Computed properties of SrAcO2I (I4mm)

The starting structure is a calculated one from the Alexandria database (agm005010291).

We optimised the atoms and lattice with plane-wave HSE06 in VASP, keeping the symmetry. For comparison we relaxed it with the machine-learned potential SevenNet-l3i5 and PBEsol (VASP).

Computing times, on virtual CPUs of a shared Intel Xeon server
Method | k-points | One run
HSE06 (VASP) | 3×3×3 | 4.5 min on 2 CPUs
PBEsol (VASP) | 6×6×6 | 48 s on 1 CPU
r2SCAN (VASP) | 6×6×6 | 2.4 min on 1 CPU
mBJ (VASP) | 6×6×6 | 2.2 min on 1 CPU
MS-B86bl (VASP) | 6×6×6 | 3 min on 1 CPU
RS-DDH (VASP) | 3×3×3 | 2.9 min on 2 CPUs
SevenNet-l3i5 | n/a | under 1 s on 1 CPU
One run is the wall time to compute the 5-atom cell from scratch, at fixed geometry with those k-points, plus any analysis of its bands, orbitals and charges, which differs between methods. One run of RS-DDH (VASP) leaves out the run for its permittivity. Semilocal runs correct the energies, forces and stresses of HSE06 (VASP) for a coarse k-mesh, and a single run's time leaves them out.

The formation energy's elemental references include the I2 molecule.

The crystal is tetragonal, I4mm (No. 107), with a = 4.302 Å, c = 14.054 Å. Its sites are O 4b (0, 1/2, 0.0827); Sr 2a (0, 0, 0.0005); I 2a (0, 0, 0.3301); Ac 2a (0, 0, 0.6573). Ac has 4 I at 3.89 and 4 O at 2.39 Å.

Formation energy (eV/atom): HSE06 gives −2.947, SevenNet-l3i5 gives −2.800, PBEsol gives −2.908
Bulk modulus (GPa): SevenNet-l3i5 gives 41, PBEsol gives 35
Mean electronic permittivity: PBEsol gives 4.34
Shear modulus (GPa): SevenNet-l3i5 gives 13, PBEsol gives 17

At 0 K, PBEsol finds no imaginary vibration at the zone centre.